AsSbSe3 (Pnma)

This crystal was built from BiSbSe3 (Pnma) by replacing Bi by As.

VASP relaxed the cell in PBE+D3(BJ), with PBE PAW potentials (As, Se, Sb), a 450 eV cutoff, Gaussian smearing of 0.02 eV. That geometry also served for the hybrid r2SCAN0 (our DFT code). A copy was also relaxed with the machine-learned potential PET-OMat-S+D3(BJ) and r2SCAN+D4 (our DFT code).

Computing times, on virtual CPUs of a shared Intel Xeon (Granite Rapids) server
Method | k-points | One run
PBE+D3(BJ) (VASP) | 2×5×2 | not given
r2SCAN+D4 (our DFT code) | 2×5×2 | 2.3 min on 2 CPUs
r2SCAN0 (our DFT code) | 1×3×1 | 10 min on 2 CPUs
PET-OMat-S+D3(BJ) | n/a | under 1 s on 1 CPU
One run is the wall time to compute the 20-atom cell from scratch, at fixed geometry with those k-points, plus any analysis of its bands, orbitals and charges, which differs between methods.

The r2SCAN0 k-mesh misses a band edge, which was reached by a step of 0.40 eV along the PBE+D3(BJ) bands.

{"space_group": "Pnma (No. 62)", "abc_angstrom": [12.147, 3.845, 10.663], "angles": [90, 90, 90], "sites": [["Se", "4c", 0.1259, 0.75, 0.4615], ["Se", "4c", 0.2165, 0.25, 0.2044], ["Se", "4c", 0.0467, 0.25, 0.852], ["Sb", "4c", 0.1462, 0.75, 0.0325], ["As", "4c", 0.044, 0.25, 0.3342]]}

Sb has 5 Se at 2.65 to 2.98 Å; As has 6 Se at 2.51 to 3.00 Å.

At 0 K, PET-OMat-S+D3(BJ) finds no imaginary vibration in a supercell of 80 atoms.

Band gap (eV): PBE+D3(BJ) gives 0.41, r2SCAN0 gives 1.71, r2SCAN+D4 gives 0.63
Formation energy (eV/atom): PBE+D3(BJ) gives −0.176, PET-OMat-S+D3(BJ) gives −0.178, r2SCAN+D4 gives −0.187
Volume per atom (Å³): PBE+D3(BJ) gives 24.90, PET-OMat-S+D3(BJ) gives 25.07, r2SCAN+D4 gives 26.57
Bulk modulus (GPa): PET-OMat-S+D3(BJ) gives 28

In PBE+D3(BJ) the gap is indirect; the valence edge is mainly Se p; the conduction edge is mainly As p and Se p.